Ba2CaSr3F6 (C2/m)

Ba2CaSr3F6 was derived from BaSrF2 (R-3m) by replacing 33.3% of the Ba by Ca in an ordered pattern.

Structure relaxed by r2SCAN in a DFT program. Relaxed separately: the hybrid HSE06, PBEsol and the machine-learned potential PET-MAD-S 1.6.

Computing times, on virtual CPUs of a shared AMD EPYC server
Method | k-points | One run
r2SCAN | 5×5×5 | 2 min on 1 CPU
PBEsol | 5×5×5 | 89 s on 1 CPU
r2SCAN+SOC | 5×5×5 | 3.1 min on 4 CPUs
HSE06 | 5×5×5 | 2.5 min on 8 CPUs
PET-MAD-S 1.6 | n/a | under 1 s on 1 CPU
One run is the wall time to compute the 12-atom cell from scratch, at fixed geometry with those k-points, plus any analysis of its bands, orbitals and charges, which differs between methods.

HSE06 tends to make a metal's bands too wide and its moments too large, so a GGA is often nearer to measurement. The density of states is a broadened average over interpolated bands, and can be 20% or more from the value at the Fermi level itself.

The crystal is monoclinic, C2/m (No. 12), with a = 7.398 Å, b = 12.792 Å, c = 7.085 Å, β = 110.5°. Its sites are F 4i (0.344, 0, 0.133), 8j (0.394, 0.3483, 0.132); Sr 2d (0, 1/2, 1/2), 4h (0, 0.1619, 1/2); Ca 2a (0, 0, 0); Ba 4g (0, 0.3338, 0).

Formation energy (eV/atom): r2SCAN gives −3.060, HSE06 gives −2.931, PBEsol gives −2.855, PET-MAD-S 1.6 gives −3.100
Volume per atom (Å³): r2SCAN gives 26.17, HSE06 gives 26.49, PBEsol gives 25.36, PET-MAD-S 1.6 gives 25.92
Bulk modulus (GPa): PBEsol gives 39, PET-MAD-S 1.6 gives 40
Density of states within 0.4 eV of E_F (states/eV per atom): r2SCAN gives 0.38, HSE06 gives 0.30, PBEsol gives 0.47
Shear modulus (GPa): PBEsol gives 16, PET-MAD-S 1.6 gives 20
Debye temperature from elasticity (K): PBEsol gives 237, PET-MAD-S 1.6 gives 260

It has no band gap in r2SCAN. It has none in HSE06 either.

At 0 K, r2SCAN finds no imaginary vibration at the zone centre. Its r2SCAN energy of mixing from BaSrF2 and CaSrF2 in the R-3m structure is +4 meV/atom.